Crystal record: Ca2AgAu3Ge2S4Se4 (P2)

Ca2AgAu3Ge2S4Se4 was derived from CaAu2GeS2Se2 (C2) by replacing 25% of the Au by Ag in an ordered pattern.

HSE06: hybrid DFT (VASP), gave the structure
r2SCAN: meta-GGA DFT (VASP), relaxed for itself
PET-MAD-S 1.6: machine-learned potential, relaxed for itself

Computing times, on virtual CPUs of a shared Intel Xeon server
Method | k-points | One run
HSE06 (VASP) | 2×2×2 | 6.4 min on 12 CPUs
r2SCAN (VASP) | 4×4×3 | 3.3 min on 6 CPUs
TM (VASP) | 4×4×3 | 4.5 min on 4 CPUs
PBEsol0 (VASP) | 2×2×2 | 3.3 min on 16 CPUs
PET-MAD-S 1.6 | n/a | under 1 s on 1 CPU
One run is the wall time to compute the 16-atom cell from scratch, at fixed geometry with those k-points, plus any analysis of its bands, orbitals and charges, which differs between methods. Semilocal runs correct the energies, forces and stresses of HSE06 (VASP) for a coarse k-mesh, and a single run's time leaves them out.

A machine-learned potential finds that this structure, once disturbed, distorts and gains at least 16 meV per atom. The formation energy's elemental references include the S8 molecule. The HSE06 k-mesh is coarse, which can put its gap about 0.1 eV off.

The crystal is monoclinic (P2). Its primitive cell in POSCAR format:
Ca2AgAu3Ge2S4Se4
1.0
6.5289 0 -0.1073
0 -7.1573 0
0.2883 0 -9.0364
S Ca Ge Se Ag Au
4 2 2 4 1 3
Direct
0.3082 0.7994 0.3641
0.8096 0.2986 0.8625
0.6918 0.7994 0.6359
0.1904 0.2986 0.1375
0 0.0009 0
0.5 0.5003 0.5
0.5 0.9892 0.5
0 0.4861 0
0.6967 0.1873 0.3404
0.2052 0.6869 0.8444
0.3033 0.1873 0.6596
0.7948 0.6869 0.1556
0 0.2046 0.5
0.5 0.7066 0
0 0.7862 0.5
0.5 0.2864 0

Property | HSE06 | r2SCAN | PET-MAD-S 1.6
Band gap (eV) | 2.06 | 1.25 | n/a
Formation energy (eV/atom) | −0.717 | −0.734 | −0.736
Volume per atom (Å³) | 26.38 | 25.34 | 25.08
Harmonic-mean electron mass (m_e) | n/a | 0.341 | n/a

In HSE06 the gap is direct in this ordered cell. PBEsol in the program VASP disagrees on the band gap, giving 0.63 eV. The hybrid PBEsol0 in the program VASP disagrees on the band gap, giving 2.64 eV.

At 0 K, PET-MAD-S 1.6 finds it unstable, with imaginary vibration at the zone centre (down to 58i cm⁻¹).